Relaxed structures: AlSCl

One point defect at a time was put into AlSCl: Cl vacancy; S-on-Cl antisite; Cl interstitial. The perfect cell has 48 atoms. Its lattice was held, and the atoms relaxed.

AlSCl (P21/m), relaxed in r2SCAN+D3(BJ)-ATM:
{"group": "P2_1/m", "cell": {"a": 5.406, "b": 3.645, "c": 7.419, "beta": 90.4}, "sites": [["Al", "2e", 0.0278, 0.75, 0.8384], ["Cl", "2e", 0.2664, 0.75, 0.619], ["S", "2e", 0.2202, 0.75, 0.1193]]}

A neutral Cl vacancy in AlSCl (P21/m), 48-atom cell, spin-polarized, relaxed in r2SCAN+D3(BJ):
47
Lattice="10.7524 0 0.1487 5.4138 7.2847 -7.3213 -5.4138 7.2847 7.3213" pbc="T T T"
Al 5.548 6.374 -6.116
Al 10.938 6.374 -6.055
Cl 6.83 6.374 -4.476
Cl 6.819 10.021 -4.466
Cl 12.222 6.374 -4.412
Cl 3.961 4.559 -2.771
Cl 3.961 8.19 -2.771
Cl 9.343 4.542 -2.707
Cl 9.343 8.206 -2.707
Al 5.237 4.575 -1.119
Al 10.608 4.555 -1.051
Al 5.237 8.173 -1.119
Al 10.608 8.193 -1.051
Al 5.219 11.834 -1.131
Al 10.619 11.836 -1.045
S 1.195 2.738 -0.853
S 1.197 6.374 -0.868
S 1.195 10.01 -0.853
S 1.203 13.659 -0.859
S 6.562 2.729 -0.806
S 6.594 6.374 -0.788
S 6.562 10.019 -0.806
S 6.56 13.659 -0.81
S 4.181 0.909 0.948
S 4.171 4.561 0.928
S 4.171 8.187 0.928
S 4.181 11.839 0.948
S 9.547 0.911 1.011
S 9.546 4.562 1.017
S 9.546 8.186 1.017
S 9.547 11.837 1.011
Al 0.129 2.735 1.209
Al 0.148 6.374 1.2
Al 0.129 10.013 1.209
Al 5.5 2.749 1.259
Al 5.5 9.999 1.259
Al 5.583 6.374 1.374
Cl 6.797 2.826 2.898
Cl 1.413 6.374 2.854
Cl 6.797 9.922 2.898
Cl 1.405 10.012 2.856
Cl -1.489 4.565 4.552
Cl 3.973 4.579 4.594
Cl -1.489 8.183 4.552
Cl 3.973 8.169 4.594
Al -0.195 8.199 6.19
Al 5.205 8.197 6.276

A neutral Cl vacancy in AlSCl (P21/m), 48-atom cell, spin-polarized, relaxed in rVV10:
47
Lattice="10.6473 0 0.1797 5.3396 7.3491 -7.3116 -5.3396 7.3491 7.3116" pbc="T T T"
Al 5.472 6.43 -6.083
Al 10.804 6.43 -6.012
Cl 6.768 6.43 -4.427
Cl 12.103 6.43 -4.355
Cl 6.76 10.108 -4.416
Cl 3.898 4.599 -2.791
Cl 3.898 8.262 -2.791
Cl 9.229 4.58 -2.709
Cl 9.229 8.281 -2.709
Al 5.185 4.618 -1.119
Al 5.185 8.243 -1.119
Al 5.168 11.939 -1.141
Al 10.512 4.595 -1.042
Al 10.512 8.266 -1.042
Al 10.521 11.941 -1.034
S 1.214 2.76 -0.856
S 1.217 6.43 -0.874
S 1.214 10.1 -0.856
S 1.221 13.78 -0.86
S 6.52 2.754 -0.791
S 6.549 6.43 -0.757
S 6.52 10.107 -0.791
S 6.52 13.78 -0.799
S 4.089 4.59 0.943
S 4.089 8.271 0.943
S 4.109 0.914 0.96
S 9.431 0.92 1.044
S 4.109 11.947 0.96
S 9.431 11.941 1.044
S 9.439 4.602 1.052
S 9.439 8.259 1.052
Al 0.134 2.758 1.232
Al 0.156 6.43 1.22
Al 0.134 10.103 1.232
Al 5.437 2.77 1.294
Al 5.437 10.091 1.294
Al 5.5 6.43 1.444
Cl 6.75 2.849 2.946
Cl 1.438 6.43 2.888
Cl 6.75 10.012 2.946
Cl 1.421 10.102 2.895
Cl -1.479 4.611 4.515
Cl -1.479 8.25 4.515
Cl 3.938 4.625 4.578
Cl 3.938 8.236 4.578
Al -0.172 8.271 6.17
Al 5.182 8.269 6.277

A neutral Cl vacancy in AlSCl (P21/m), 48-atom cell, spin-polarized, relaxed in r2SCAN+D3(BJ)-ATM:
47
Lattice="10.8104 0 0.1399 5.4493 7.2908 -7.3492 -5.4493 7.2908 7.3492" pbc="T T T"
Al 5.586 6.379 -6.144
Al 11.006 6.379 -6.087
Cl 6.869 6.379 -4.504
Cl 6.857 10.029 -4.494
Cl 12.29 6.379 -4.444
Cl 3.987 4.562 -2.777
Cl 3.987 8.197 -2.777
Cl 9.399 4.546 -2.715
Cl 9.399 8.213 -2.715
Al 5.263 4.578 -1.125
Al 10.663 4.559 -1.06
Al 5.263 8.181 -1.125
Al 10.663 8.2 -1.06
Al 5.247 11.844 -1.135
Al 10.673 11.846 -1.054
S 1.192 2.74 -0.856
S 1.195 6.379 -0.87
S 1.192 10.019 -0.856
S 1.201 13.67 -0.861
S 6.589 2.732 -0.813
S 6.62 6.379 -0.798
S 6.589 10.027 -0.813
S 6.588 13.67 -0.816
S 4.214 0.91 0.947
S 4.201 4.564 0.924
S 4.201 8.195 0.924
S 4.214 11.849 0.947
S 9.607 0.912 1.006
S 9.606 4.565 1.011
S 9.606 8.193 1.011
S 9.607 11.847 1.006
Al 0.132 2.738 1.209
Al 0.15 6.379 1.2
Al 0.132 10.021 1.209
Al 5.532 2.752 1.254
Al 5.532 10.007 1.254
Al 5.613 6.379 1.364
Cl 6.829 2.832 2.893
Cl 1.415 6.379 2.854
Cl 6.829 9.927 2.893
Cl 1.408 10.021 2.855
Cl -1.497 4.567 4.577
Cl 3.991 4.581 4.614
Cl -1.497 8.192 4.577
Cl 3.991 8.178 4.614
Al -0.203 8.206 6.215
Al 5.224 8.204 6.296

A neutral S-on-Cl antisite in AlSCl (P21/m), 48-atom cell, spin-polarized, relaxed in r2SCAN+D3(BJ):
48
Lattice="10.7524 0 0.1487 5.4138 7.2847 -7.3213 -5.4138 7.2847 7.3213" pbc="T T T"
Al 5.544 6.374 -6.105
Al 10.958 6.374 -6.031
Cl 6.83 6.374 -4.466
Cl 6.838 10.016 -4.477
Cl 12.235 6.374 -4.384
Cl 3.934 4.529 -2.802
Cl 3.934 8.219 -2.802
Cl 9.359 4.551 -2.709
Cl 9.359 8.197 -2.709
Al 5.217 4.556 -1.159
Al 5.217 8.193 -1.159
Al 10.621 4.551 -1.051
Al 10.621 8.197 -1.051
Al 5.257 11.838 -1.111
Al 10.599 11.842 -1.044
S 1.197 2.721 -0.867
S 1.203 6.374 -0.858
S 1.197 10.027 -0.867
S 6.576 2.746 -0.799
S 6.548 6.374 -0.845
S 6.576 10.002 -0.799
S 1.186 13.659 -0.847
S 6.596 13.659 -0.777
S 4.153 4.559 0.902
S 4.153 8.189 0.902
S 4.209 0.913 0.963
S 9.547 0.914 1.028
S 9.556 4.551 1.01
S 9.556 8.197 1.01
S 4.209 11.835 0.963
S 9.547 11.834 1.028
Al 0.142 2.731 1.201
Al 0.134 6.374 1.206
Al 0.142 10.017 1.201
Al 5.509 2.767 1.258
Al 5.513 6.374 1.259
Al 5.509 9.982 1.258
Cl 1.424 10.017 2.844
Cl 6.786 2.896 2.912
Cl 1.412 6.374 2.851
Cl 6.786 9.852 2.912
S 6.831 6.374 2.986
Cl 3.89 4.548 4.646
Cl -1.44 4.561 4.57
Cl -1.44 8.188 4.57
Cl 3.89 8.2 4.646
Al -0.157 8.195 6.21
Al 5.185 8.19 6.277

A neutral S-on-Cl antisite in AlSCl (P21/m), 48-atom cell, spin-polarized, relaxed in rVV10:
48
Lattice="10.6473 0 0.1797 5.3396 7.3491 -7.3116 -5.3396 7.3491 7.3116" pbc="T T T"
Al 5.464 6.43 -6.073
Al 10.828 6.43 -5.983
Cl 6.766 6.43 -4.419
Cl 6.775 10.104 -4.432
Cl 12.12 6.43 -4.322
Cl 3.868 4.565 -2.823
Cl 3.868 8.296 -2.823
Cl 9.246 4.59 -2.717
Cl 9.246 8.271 -2.717
Al 5.166 4.598 -1.165
Al 5.166 8.263 -1.165
Al 5.209 11.942 -1.116
Al 10.521 4.591 -1.043
Al 10.521 8.27 -1.043
Al 10.497 11.948 -1.036
S 1.212 2.744 -0.869
S 1.217 6.43 -0.859
S 1.212 10.117 -0.869
S 6.536 2.772 -0.783
S 6.509 6.43 -0.833
S 6.536 10.089 -0.783
S 1.199 13.78 -0.847
S 6.557 13.78 -0.761
S 4.085 4.601 0.919
S 4.085 8.26 0.919
S 4.14 0.921 0.981
S 9.436 4.591 1.04
S 9.436 8.27 1.04
S 4.14 11.94 0.981
S 9.427 0.923 1.059
S 9.427 11.938 1.059
Al 0.138 2.755 1.222
Al 0.129 6.43 1.227
Al 0.138 10.106 1.222
Al 5.449 2.793 1.296
Al 5.464 6.43 1.305
Al 5.449 10.068 1.296
Cl 1.422 6.43 2.888
Cl 1.435 10.106 2.88
Cl 6.742 2.928 2.965
S 6.804 6.43 3.034
Cl 6.742 9.933 2.965
Cl -1.427 4.601 4.539
Cl -1.427 8.26 4.539
Cl 3.846 4.59 4.629
Cl 3.846 8.271 4.629
Al -0.131 8.268 6.196
Al 5.157 8.262 6.276

A neutral S-on-Cl antisite in AlSCl (P21/m), 48-atom cell, spin-polarized, relaxed in r2SCAN+D3(BJ)-ATM:
48
Lattice="10.8104 0 0.1399 5.4493 7.2908 -7.3492 -5.4493 7.2908 7.3492" pbc="T T T"
Al 5.582 6.379 -6.133
Al 11.028 6.379 -6.064
Cl 6.868 6.379 -4.494
Cl 6.877 10.025 -4.506
Cl 12.306 6.379 -4.418
Cl 3.961 4.533 -2.808
Cl 3.961 8.226 -2.808
Cl 9.415 4.555 -2.718
Cl 9.415 8.203 -2.718
Al 5.243 4.559 -1.164
Al 5.243 8.2 -1.164
Al 10.676 4.555 -1.059
Al 10.676 8.204 -1.059
Al 5.283 11.848 -1.116
Al 10.654 11.852 -1.053
S 1.194 2.724 -0.87
S 1.201 6.379 -0.861
S 6.574 6.379 -0.852
S 1.194 10.035 -0.87
S 1.183 13.67 -0.85
S 6.602 2.749 -0.807
S 6.602 10.01 -0.807
S 6.623 13.67 -0.785
S 4.183 4.563 0.899
S 4.183 8.196 0.899
S 4.241 0.914 0.963
S 9.608 0.915 1.022
S 9.616 4.555 1.005
S 9.616 8.204 1.005
S 4.241 11.845 0.963
S 9.608 11.844 1.022
Al 0.144 2.734 1.202
Al 0.137 6.379 1.206
Al 0.144 10.025 1.202
Al 5.54 2.769 1.254
Al 5.544 6.379 1.254
Al 5.54 9.99 1.254
Cl 1.428 10.025 2.843
Cl 6.818 2.9 2.907
Cl 1.415 6.379 2.852
Cl 6.818 9.859 2.907
S 6.861 6.379 2.982
Cl -1.451 4.565 4.594
Cl -1.451 8.194 4.594
Cl 3.908 4.552 4.665
Cl 3.908 8.207 4.665
Al -0.166 8.202 6.234
Al 5.204 8.198 6.296

A neutral Cl interstitial in AlSCl (P21/m), 48-atom cell, spin-polarized, relaxed in r2SCAN+D3(BJ):
49
Lattice="10.7524 0 0.1487 5.4138 7.2847 -7.3213 -5.4138 7.2847 7.3213" pbc="T T T"
Al 5.681 6.366 -6.182
Al 10.952 6.466 -5.96
Cl 12.171 8.195 -4.857
Cl 12.126 5.387 -4.461
Cl 6.926 6.357 -4.515
Cl 4.05 8.195 -2.891
Cl 4.085 4.503 -2.829
Cl 9.232 4.524 -2.662
Cl 9.305 8.195 -2.736
Al 5.244 8.195 -1.184
Al 5.261 4.501 -1.105
Al 10.61 4.548 -1.099
Al 10.609 8.195 -1.105
Al 10.61 11.842 -1.099
Al 5.261 11.89 -1.105
S 1.239 2.75 -0.972
S 1.204 6.376 -0.976
S 1.204 10.014 -0.976
S 6.553 6.367 -0.761
S 6.553 10.023 -0.761
S 6.597 2.699 -0.715
S 6.597 13.692 -0.715
S 4.039 8.195 0.8
S 4.034 0.911 0.851
S 4.111 4.503 0.884
S 4.111 11.888 0.884
S 9.698 0.911 0.987
S 9.645 4.547 1.002
S 9.615 8.195 0.983
S 9.645 11.843 1.002
Al 0.267 2.74 1.14
Al 0.221 6.378 1.134
Al 0.221 10.012 1.134
Al 5.35 6.371 1.214
Al 5.35 10.019 1.214
Al 5.538 2.639 1.361
Cl 1.512 2.749 2.806
Cl 1.506 6.392 2.771
Cl 1.506 9.999 2.771
Cl 6.712 3.719 2.861
Cl 6.626 6.662 2.894
Cl 6.626 9.728 2.894
Cl -1.329 4.603 4.493
Cl -1.35 8.195 4.474
Cl 3.869 8.195 4.648
Cl 3.818 4.581 4.659
Al -0.184 8.195 6.209
Al 5.243 8.195 6.217
S -4.175 6.356 6.35

A neutral Cl interstitial in AlSCl (P21/m), 48-atom cell, spin-polarized, relaxed in r2SCAN+D3(BJ)-ATM:
49
Lattice="10.8104 0 0.1399 5.4493 7.2908 -7.3492 -5.4493 7.2908 7.3492" pbc="T T T"
Al 5.721 6.371 -6.207
Al 11.02 6.471 -5.996
Cl 12.248 8.202 -4.897
Cl 12.196 5.395 -4.497
Cl 6.969 6.363 -4.542
Cl 4.076 8.202 -2.898
Cl 4.106 4.508 -2.835
Cl 9.292 4.529 -2.671
Cl 9.37 8.202 -2.748
Al 5.268 8.202 -1.189
Al 5.284 4.505 -1.112
Al 10.667 4.551 -1.104
Al 10.668 8.202 -1.113
Al 5.284 11.899 -1.112
Al 10.667 11.853 -1.104
S 1.238 2.751 -0.971
S 1.204 6.381 -0.974
S 1.204 10.023 -0.974
S 6.577 6.373 -0.768
S 6.577 10.032 -0.768
S 6.622 2.702 -0.727
S 6.622 13.702 -0.727
S 4.066 8.202 0.796
S 4.066 0.911 0.852
S 4.141 4.506 0.881
S 4.141 11.899 0.881
S 9.76 0.911 0.984
S 9.706 4.55 0.998
S 9.674 8.202 0.976
S 9.706 11.854 0.998
Al 0.272 2.742 1.143
Al 0.223 6.384 1.136
Al 0.223 10.021 1.136
Al 5.378 6.377 1.209
Al 5.378 10.028 1.209
Al 5.571 2.642 1.353
Cl 1.52 2.751 2.807
Cl 1.509 6.398 2.773
Cl 1.509 10.007 2.773
Cl 6.746 3.719 2.852
Cl 6.65 6.666 2.892
Cl 6.65 9.738 2.892
Cl -1.343 4.605 4.514
Cl -1.365 8.202 4.498
Cl 3.843 4.585 4.678
Cl 3.89 8.202 4.671
Al -0.196 8.202 6.232
Al 5.264 8.202 6.239
S -4.211 6.362 6.378
